Relaxed structures: MnCo2Al

In MnCo2Al, one Mn atom in 8 was replaced by Fe or Cu. All runs used one cell of 32 atoms, in which the atoms and the lattice relaxed.

Fe substituting for Mn in MnCo2Al (Fm-3m), 1 in 8, spin-polarized, relaxed in PBEsol:
{"group": "Fm-3m", "cell": {"a": 11.249}, "sites": [["Al", "8c", 0.25, 0.25, 0.25], ["Al", "24e", 0, 0, 0.2508], ["Co", "32f", 0.1245, 0.1245, 0.1245], ["Co", "32f", 0.1253, 0.1253, 0.3747], ["Fe", "4a", 0, 0, 0], ["Mn", "4b", 0, 0, 0.5], ["Mn", "24d", 0, 0.25, 0.25]]}

Fe substituting for Mn in MnCo2Al (Fm-3m), 1 in 8, spin-polarized, relaxed in r2SCAN:
{"group": "Fm-3m", "cell": {"a": 11.321}, "sites": [["Al", "8c", 0.25, 0.25, 0.25], ["Al", "24e", 0, 0, 0.2509], ["Co", "32f", 0.1242, 0.1242, 0.1242], ["Co", "32f", 0.1252, 0.1252, 0.3748], ["Fe", "4a", 0, 0, 0], ["Mn", "4b", 0, 0, 0.5], ["Mn", "24d", 0, 0.25, 0.25]]}

Cu substituting for Mn in MnCo2Al (Fm-3m), 1 in 8, spin-polarized, relaxed in PBEsol:
{"group": "Fm-3m", "cell": {"a": 11.255}, "sites": [["Al", "8c", 0.25, 0.25, 0.25], ["Al", "24e", 0, 0, 0.2507], ["Co", "32f", 0.1251, 0.1251, 0.1251], ["Co", "32f", 0.1252, 0.1252, 0.3748], ["Cu", "4a", 0, 0, 0], ["Mn", "4b", 0, 0, 0.5], ["Mn", "24d", 0, 0.25, 0.25]]}

Cu substituting for Mn in MnCo2Al (Fm-3m), 1 in 8, spin-polarized, relaxed in r2SCAN:
{"group": "Fm-3m", "cell": {"a": 11.344}, "sites": [["Al", "8c", 0.25, 0.25, 0.25], ["Al", "24e", 0, 0, 0.2518], ["Co", "32f", 0.1236, 0.1236, 0.1236], ["Co", "32f", 0.125, 0.125, 0.375], ["Cu", "4a", 0, 0, 0], ["Mn", "4b", 0, 0, 0.5], ["Mn", "24d", 0, 0.25, 0.25]]}
